Computed properties of MoWO6 (P3)

This crystal was modelled from MoO3 (P63) by making a 1 + 1 superlattice of Mo and W (0001) planes.

HSE06: hybrid DFT (VASP), gave the structure
r2SCAN: meta-GGA DFT (VASP), relaxed for itself
PET-MAD-S 1.6: machine-learned potential, relaxed for itself

Computing times, on virtual CPUs of a shared Intel Xeon server
Method | k-points | One run
HSE06 (VASP) | 4×4×4 | 11 min on 16 CPUs
r2SCAN (VASP) | 6×6×6 | 2.7 min on 1 CPU
r2SCAN-L (VASP) | 6×6×6 | 89 s on 1 CPU
DD-r2SCANH (VASP) | 3×3×3 | 3.3 min on 4 CPUs
PET-MAD-S 1.6 | n/a | under 1 s on 1 CPU
One run is the wall time to compute the 8-atom cell from scratch, at fixed geometry with those k-points, plus any analysis of its bands, orbitals and charges, which differs between methods. One run of DD-r2SCANH (VASP) leaves out the run for its permittivity. Semilocal runs correct the energies, forces and stresses of HSE06 (VASP) for a coarse k-mesh, and a single run's time leaves them out.

Spin-orbit coupling is left out of the properties listed below, though the crystal holds W. The HSE06 k-mesh is coarse, which can put its gap about 0.05 eV off.

data_MoWO6
_symmetry_space_group_name_H-M 'P3'
_symmetry_Int_Tables_number 143
_cell_length_a 4.94
_cell_length_b 4.94
_cell_length_c 4.61
_cell_angle_alpha 90
_cell_angle_beta 90
_cell_angle_gamma 120
loop_
_atom_site_label
_atom_site_fract_x
_atom_site_fract_y
_atom_site_fract_z
O1 0.3773 0.0008 0.8144
O2 0.6189 0.0013 0.316
W1 0.3333 0.6667 0.0024
Mo1 0.6667 0.3333 0.5017

Mo has 6 O at 1.76 to 2.11 Å; W has 6 O at 1.78 to 2.12 Å.

At 0 K, PBEsol in the program VASP finds no imaginary vibration at the zone centre.

Band gap (eV): HSE06 gives 3.59, r2SCAN gives 2.51
Formation energy (eV/atom): HSE06 gives −1.933, r2SCAN gives −2.149
Volume per atom (Å³): HSE06 gives 12.18, r2SCAN gives 12.13, PET-MAD-S 1.6 gives 12.15
Bulk modulus (GPa): PET-MAD-S 1.6 gives 87
Harmonic-mean electron mass (m_e): r2SCAN gives 1.142

In HSE06 the gap is indirect; the conduction edge is mainly Mo d and W d. Local-orbital LDA in the program SIESTA disagrees on the bulk modulus, giving 111 GPa. TASK in the program GPAW has no result, as it didn't converge within the allowed steps.